Computed properties of Mg8LaSb6 (R-3)

The starting structure is a calculated one from the Alexandria database (agm006037408).

Method
Our DFT code relaxed the cell in r2SCAN, with our DFT code's soft PAW datasets, plane waves to 500 eV, Gaussian smearing of 0.1 eV. A copy was also relaxed with PBEsol (our DFT code) and the machine-learned potential PET-OMat-S.

Computing times, on virtual CPUs of a shared AMD EPYC server
Method | k-points | One run
r2SCAN (our DFT code) | 5×5×5 | 1.7 min on 1 CPU
r2SCAN (VASP) | 5×5×5 | not given
PBEsol (our DFT code) | 5×5×5 | 68 s on 1 CPU
SCAN+rVV10 (VASP) | 5×5×5 | not given
r2SCAN+SOC (our DFT code) | 5×5×5 | 89 s on 4 CPUs
HSE06 (our DFT code) | 5×5×5 | 82 s on 12 CPUs
PET-OMat-S | n/a | under 1 s on 1 CPU
One run is the wall time to compute the 15-atom cell from scratch, at fixed geometry with those k-points, plus any analysis of its bands, orbitals and charges, which differs between methods.

The density of states is a broadened average over interpolated bands, and can be 20% or more from the value at the Fermi level itself.

Structure
The crystal is trigonal (R-3). Its primitive cell in POSCAR format:
Mg8LaSb6
1.0
0 4.6672 -7.3044
4.042 -2.3336 -7.3044
-4.042 -2.3336 -7.3044
Mg Sb La
8 6 1
Direct
0.333 0.333 0.333
0.667 0.667 0.667
0.1238 0.4499 0.7903
0.8762 0.5501 0.2097
0.7903 0.1238 0.4499
0.2097 0.8762 0.5501
0.4499 0.7903 0.1238
0.5501 0.2097 0.8762
0.9235 0.2625 0.5786
0.0765 0.7375 0.4214
0.5786 0.9235 0.2625
0.4214 0.0765 0.7375
0.2625 0.5786 0.9235
0.7375 0.4214 0.0765
0 0 0

Properties
Property | Method and value
Formation energy (eV/atom) | r2SCAN gives −0.602, PBEsol gives −0.483, PET-OMat-S gives −0.470
Volume per atom (Å³) | r2SCAN gives 27.56, PBEsol gives 26.93, PET-OMat-S gives 27.86
Bulk modulus (GPa) | PBEsol gives 45, PET-OMat-S gives 40
Density of states within 0.4 eV of E_F (states/eV per atom) | r2SCAN gives 0.21, PBEsol gives 0.20

It has no band gap in r2SCAN, and the states at the Fermi level are mainly Mg s and La d. It has none in HSE06 either.

Stability
At 0 K, PBEsol finds no imaginary vibration at the zone centre.